Hexagonal Co5Pd3 from first principles

The starting structure is that of Co (P6_3/mmc), with 3/8 of the Co replaced by Pd in one ordered arrangement.

The geometry is from PBE (VASP, 450 eV cutoff) under symmetry constraints. Values from the machine-learned potential MACE-MPA-0 follow a separate relaxation.

Computing times, on virtual CPUs of a shared server
Method | k-points | One run
PBE (VASP) | 17×17×2 | 3.7 min on 4 CPUs
MACE-MPA-0 | n/a | under 1 s on 1 CPU
One run is the wall time to compute the 8-atom cell from scratch, at fixed geometry with those k-points, plus any analysis of its bands, orbitals and charges, which differs between methods.

The density of states is a broadened average over interpolated bands, and can be 20% or more from the value at the Fermi level itself. The spins were started parallel, and another order may lie lower. The k-mesh alone can make changes of about 3% in the density of states, so its trend here is hardly resolved.

The crystal is hexagonal (P-6m2). Its primitive cell in POSCAR format:
Co5Pd3
1.0
0 1.3197 -2.2858
0 1.3197 2.2858
16.8804 0 0
Co Pd
5 3
Direct
0 0 0.6163
0.3333 0.6667 0.7304
0.3333 0.6667 0.2696
0 0 0.3837
0.6667 0.3333 0.5
0 0 0.8567
0.6667 0.3333 0
0 0 0.1433

At 0 K, MACE-MPA-0 finds no imaginary vibration at the zone centre. In PBE it is unstable against its elements.

Property | Method and value
Formation energy (eV/atom) | PBE gives 0.075, MACE-MPA-0 gives 0.077
Spin moment per atom (μB) | PBE gives 1.19
Volume per atom (Å³) | PBE gives 12.73, MACE-MPA-0 gives 12.79
Bulk modulus (GPa) | MACE-MPA-0 gives 177
Density of states at E_F (states/eV per atom) | PBE gives 1.08

It has no band gap in PBE, and the states at the Fermi level are mainly Co d and Pd d.